Relaxed structures: InAlPAs

In InAlPAs, a fraction x of the As atoms was replaced by Sb. Every composition used one cell of 16 atoms with 4 of these sites, and the atoms and the lattice relaxed.

In2Al2P2SbAs (Pm), relaxed in PBE (VASP):
{"group": "Pm", "cell": {"a": 7.287, "b": 4.224, "c": 7.322, "beta": 109.58}, "sites": [["Al", "1a", 0.5126, 0, 0.5172], ["Al", "1b", 0.5159, 0.5, 0.991], ["As", "1b", 0.3893, 0.5, 0.6287], ["In", "1a", 0.9819, 0, 0.9939], ["In", "1b", 0.9908, 0.5, 0.4978], ["P", "1a", 0.8597, 0, 0.6207], ["P", "1b", 0.8605, 0.5, 0.1201], ["Sb", "1a", 0.3894, 0, 0.1305]]}
